Relaxed structures: ScGa2AlN4

One point defect at a time was put into ScGa2AlN4: Al vacancy; Ga interstitial. The perfect cell has 32 atoms. Its lattice was held, and the atoms relaxed.

A neutral Al vacancy in ScGa2AlN4 (P-42m), 32-atom cell, spin-polarized, relaxed in PBE (VASP):
{"group": "I-42m", "cell": {"a": 9.25, "c": 9.117}, "sites": [["Al", "2b", 0, 0, 0.5], ["Al", "4c", 0, 0.5, 0], ["Ga", "16j", 0.0034, 0.2537, 0.74], ["N", "8i", 0.1222, 0.1222, 0.6175], ["N", "8i", 0.133, 0.133, 0.1572], ["N", "16j", 0.113, 0.3805, 0.8755], ["Sc", "8i", 0.2429, 0.2429, 0.9962]]}

A neutral Ga interstitial in ScGa2AlN4 (P-42m), 32-atom cell, spin-polarized, relaxed in PBE (VASP):
33
Lattice="-4.625 -4.625 -4.5584 4.625 4.625 -4.5584 4.625 -4.625 -4.5584" pbc="T T T"
Ga 4.834 -3.427 -11.164
N 3.402 -4.087 -10.122
Sc 2.539 -2.311 -9.307
Sc 6.824 -2.284 -9.307
Sc 2.258 -6.91 -9.061
N 1.209 -3.417 -8.08
N 1.241 0.752 -8.133
N 5.68 -3.513 -8.043
N 3.688 -1.087 -8.044
N 5.828 1.195 -7.86
Ga 2.482 -4.415 -6.903
Ga 0.056 -2.298 -6.905
Ga 4.684 -2.3 -6.872
Ga 6.88 -0.18 -6.903
Ga 2.495 -0.128 -6.854
Ga 4.681 2.326 -6.798
Ga -0.084 -5.811 -6.604
N 3.55 1.14 -5.784
N 3.7 -3.479 -5.707
N -1.086 -3.414 -5.693
N 1.198 -1.178 -5.694
N 5.665 -1.118 -5.707
N 1.338 -5.132 -5.562
Al 4.698 0.162 -4.675
Al 4.666 4.489 -4.678
Sc 2.477 -2.313 -4.505
Al 0.062 -4.381 -4.44
Al 0.049 -0.216 -4.436
N 3.503 -0.736 -3.57
N 3.528 3.447 -3.522
N -1.092 -1.167 -3.3
Ga 2.251 0.152 -2.295
N 1.188 -1.114 -1.229
